Relaxed structures: CsScS2

One point defect at a time was put into CsScS2: S vacancy; Sc interstitial. The perfect cell has 28 atoms. Its lattice was held, and the atoms relaxed.

CsScS2 (R-3m), relaxed in r2SCAN+rVV10:
{"group": "R-3m", "cell": {"a": 3.854, "c": 23.782}, "sites": [["Cs", "3a", 0, 0, 0], ["S", "6c", 0, 0, 0.2248], ["Sc", "3b", 0, 0, 0.5]]}

A neutral S vacancy in CsScS2 (R-3m), 28-atom cell, spin-polarized, relaxed in r2SCAN:
{"group": "R3", "cell": {"a": 10.262, "c": 23.888}, "sites": [["Cs", "3a", 0, 0, 0.0003], ["Cs", "9b", 0.0514, 0.238, 0.6672], ["Cs", "9b", 0.1444, 0.7162, 0.9997], ["S", "3a", 0, 0, 0.7762], ["S", "9b", 0.046, 0.2396, 0.8918], ["S", "9b", 0.0536, 0.2377, 0.4405], ["S", "9b", 0.1444, 0.7184, 0.2251], ["S", "9b", 0.147, 0.7126, 0.7779], ["Sc", "3a", 0, 0, 0.5012], ["Sc", "9b", 0.0511, 0.2573, 0.1628], ["Sc", "9b", 0.1397, 0.7089, 0.5007]]}

A neutral S vacancy in CsScS2 (R-3m), 28-atom cell, spin-polarized, relaxed in PBEsol:
{"group": "R3", "cell": {"a": 10.13, "c": 23.497}, "sites": [["Cs", "3a", 0, 0, 0.9998], ["Cs", "9b", 0.0498, 0.811, 0.6668], ["Cs", "9b", 0.147, 0.4287, 0.9995], ["S", "3a", 0, 0, 0.2245], ["S", "9b", 0.0456, 0.8139, 0.8894], ["S", "9b", 0.0518, 0.811, 0.4408], ["S", "9b", 0.1397, 0.4273, 0.7742], ["S", "9b", 0.15, 0.4291, 0.2269], ["Sc", "3a", 0, 0, 0.4986], ["Sc", "9b", 0.0421, 0.8063, 0.166], ["Sc", "9b", 0.1263, 0.4086, 0.5039]]}

A neutral S vacancy in CsScS2 (R-3m), 28-atom cell, spin-polarized, relaxed in r2SCAN+rVV10:
{"group": "R3", "cell": {"a": 10.198, "c": 23.782}, "sites": [["Cs", "3a", 0, 0, 0.9999], ["Cs", "9b", 0.0493, 0.8115, 0.667], ["Cs", "9b", 0.1469, 0.4286, 0.9994], ["S", "3a", 0, 0, 0.2241], ["S", "9b", 0.0458, 0.8133, 0.8894], ["S", "9b", 0.0518, 0.8109, 0.4412], ["S", "9b", 0.1399, 0.4269, 0.7745], ["S", "9b", 0.1489, 0.429, 0.2264], ["Sc", "3a", 0, 0, 0.4987], ["Sc", "9b", 0.0428, 0.8066, 0.1659], ["Sc", "9b", 0.1281, 0.4107, 0.5037]]}

A neutral Sc interstitial in CsScS2 (R-3m), 28-atom cell, spin-polarized, relaxed in r2SCAN:
{"group": "R3", "cell": {"a": 10.262, "c": 23.888}, "sites": [["Cs", "3a", 0, 0, 0.7373], ["Cs", "9b", 0.048, 0.2334, 0.3894], ["Cs", "9b", 0.1408, 0.7093, 0.7189], ["S", "3a", 0, 0, 0.5041], ["S", "3a", 0, 0, 0.9446], ["S", "9b", 0.0376, 0.231, 0.1597], ["S", "9b", 0.0457, 0.2527, 0.6149], ["S", "9b", 0.1435, 0.7148, 0.4957], ["S", "9b", 0.1493, 0.7171, 0.946], ["Sc", "3a", 0, 0, 0.2192], ["Sc", "3a", 0, 0, 0.6086], ["Sc", "9b", 0.0525, 0.2386, 0.8873], ["Sc", "9b", 0.126, 0.7288, 0.2157]]}

A neutral Sc interstitial in CsScS2 (R-3m), 28-atom cell, spin-polarized, relaxed in PBEsol (doubtful):
{"group": "R3", "cell": {"a": 10.13, "c": 23.497}, "sites": [["Cs", "3a", 0, 0, 0.2611], ["Cs", "9b", 0.0441, 0.8079, 0.948], ["Cs", "9b", 0.1476, 0.4332, 0.2774], ["S", "3a", 0, 0, 0.0542], ["S", "3a", 0, 0, 0.4936], ["S", "9b", 0.049, 0.8096, 0.172], ["S", "9b", 0.0501, 0.8157, 0.7195], ["S", "9b", 0.1269, 0.4139, 0.0529], ["S", "9b", 0.1409, 0.436, 0.5081], ["Sc", "3a", 0, 0, 0.3881], ["Sc", "3a", 0, 0, 0.7809], ["Sc", "9b", 0.0605, 0.6036, 0.1176], ["Sc", "9b", 0.1489, 0.4284, 0.7797]]}

A neutral Sc interstitial in CsScS2 (R-3m), 28-atom cell, spin-polarized, relaxed in r2SCAN+rVV10:
{"group": "R3", "cell": {"a": 10.198, "c": 23.782}, "sites": [["Cs", "3a", 0, 0, 0.263], ["Cs", "9b", 0.0425, 0.8073, 0.9478], ["Cs", "9b", 0.1481, 0.4338, 0.2772], ["S", "3a", 0, 0, 0.055], ["S", "3a", 0, 0, 0.4957], ["S", "9b", 0.0486, 0.8102, 0.1715], ["S", "9b", 0.0501, 0.8156, 0.7203], ["S", "9b", 0.1258, 0.4129, 0.0516], ["S", "9b", 0.1399, 0.4357, 0.5074], ["Sc", "3a", 0, 0, 0.3902], ["Sc", "3a", 0, 0, 0.7808], ["Sc", "9b", 0.0621, 0.7932, 0.4509], ["Sc", "9b", 0.1477, 0.4283, 0.7796]]}
